Relaxed structures: CuFeHf2O6

One point defect at a time was put into CuFeHf2O6: O vacancy (3-fold site); Hf-on-Cu antisite; Hf interstitial. The perfect cell has 40 atoms. Its lattice was held, and the atoms relaxed.

A neutral O vacancy (3-fold site) in CuFeHf2O6 (R3), 40-atom cell, spin-polarized, relaxed in PBE:
39
Lattice="5.3896 -3.1117 4.7552 5.3896 3.1117 -4.7552 0 6.2233 4.7552" pbc="T T T"
Hf 5.296 3.068 -2.602
O 6.291 1.65 -1.363
O 6.154 4.632 -1.352
O 3.627 3.069 -1.329
Fe 2.7 1.526 -0.395
Fe 5.389 6.21 -0.377
Fe 8.04 1.589 -0.33
O 7.128 0.302 1.147
O 9.632 1.418 1.128
O 6.966 6.065 1.07
O 4.716 7.607 1.135
O 1.722 0.236 1.152
O 4.258 1.41 1.166
O 7.362 2.987 1.156
Cu 5.152 3.127 1.226
O 4.487 4.946 1.165
O 2.054 3.06 1.271
Hf 8.124 4.653 2.061
Hf 2.642 4.819 2.082
Hf 5.375 0.006 2.203
Hf 2.553 1.414 2.478
Hf 8.078 1.582 2.626
Hf 5.432 6.212 2.645
O 3.626 -0.028 3.428
O 8.997 3.218 3.394
O 6.41 4.613 3.393
O 1.025 4.664 3.435
O 8.864 6.189 3.408
O 6.281 -1.455 3.468
O 6.214 1.526 3.467
O 3.573 6.091 3.493
Fe 5.626 3.132 4.412
Cu 2.948 4.249 5.295
Cu 8.161 4.858 5.625
Cu 5.375 -0.028 5.708
O 4.554 1.837 5.904
O 7.019 3.106 5.942
O 4.773 4.569 5.91
Hf 5.343 3.134 7.442

A neutral Hf-on-Cu antisite in CuFeHf2O6 (R3), 40-atom cell, spin-polarized, relaxed in PBE:
{"group": "R3", "cell": {"a": 10.779, "c": 14.266}, "sites": [["Cu", "9b", 0.0062, 0.4954, 0.399], ["Fe", "3a", 0, 0, 0.6433], ["Fe", "9b", 0.0084, 0.5076, 0.6411], ["Hf", "3a", 0, 0, 0.1321], ["Hf", "3a", 0, 0, 0.355], ["Hf", "3a", 0, 0, 0.8438], ["Hf", "9b", 0.001, 0.5012, 0.8532], ["Hf", "9b", 0.1644, 0.3368, 0.4884], ["O", "9b", 0.0066, 0.1731, 0.5753], ["O", "9b", 0.0071, 0.1478, 0.2472], ["O", "9b", 0.0098, 0.6711, 0.5721], ["O", "9b", 0.0244, 0.8409, 0.0808], ["O", "9b", 0.0337, 0.3485, 0.0814], ["O", "9b", 0.1597, 0.1422, 0.7456], ["O", "9b", 0.1648, 0.6741, 0.0837], ["O", "9b", 0.1679, 0.493, 0.574]]}

A neutral Hf interstitial in CuFeHf2O6 (R3), 40-atom cell, spin-polarized, relaxed in PBE:
41
Lattice="5.3896 -3.1117 4.7552 5.3896 3.1117 -4.7552 0 6.2233 4.7552" pbc="T T T"
Hf 5.311 3.102 -2.595
O 6.183 1.578 -1.416
O 3.583 3.112 -1.352
O 6.15 4.539 -1.337
Fe 7.93 1.495 -0.43
Fe 5.286 6.185 -0.42
Fe 2.644 1.61 -0.103
Cu 5.309 3.127 0.787
O 7.325 2.958 1.032
O 4.36 4.89 1.048
O 6.941 6.072 1.03
O 1.689 0.193 1.124
O 7.103 0.159 1.082
O 9.566 1.349 1.075
O 4.255 1.411 1.136
O 4.556 7.698 1.061
O 1.884 2.986 1.186
Hf 8.052 4.635 1.867
Hf 5.296 -0.043 2.095
Hf 2.643 4.593 2.138
Cu 2.727 7.422 2.289
Hf 5.335 6.214 2.422
Hf 8.043 1.554 2.516
Hf 2.595 1.449 2.581
O 6.163 1.504 3.347
O 8.837 6.115 3.316
O 6.227 -1.476 3.403
O 3.642 -0.076 3.386
O 3.554 3.1 3.398
O 8.735 3.268 3.416
O 0.934 4.598 3.423
O 6.352 4.635 3.369
O 3.586 5.97 3.466
Hf 5.355 3.092 4.358
Fe 8.044 4.874 4.731
Cu 2.662 4.688 5.593
Cu 5.259 -0.131 5.688
O 4.512 1.79 5.835
O 6.889 2.92 5.87
O 4.704 4.458 5.871
Hf 5.359 3.074 7.484
